Relaxed structures: Ni2MnIn

Superlattices of Ni2MnIn and Cu2MnIn were built with (001) interfaces. Each has n planes of Ni and then n of Cu, and n was varied. Each stands free: its atoms and lattice relaxed, so the two kinds of layer share one in-plane lattice. The two pure crystals are given unstrained, in the same structure.

Cu2MnIn (Fm-3m), spin-polarized, relaxed in PBEsol (VASP):
{"group": "Fm-3m", "cell": {"a": 6.093}, "sites": [["Cu", "8c", 0.25, 0.25, 0.25], ["In", "4a", 0, 0, 0], ["Mn", "4b", 0, 0, 0.5]]}
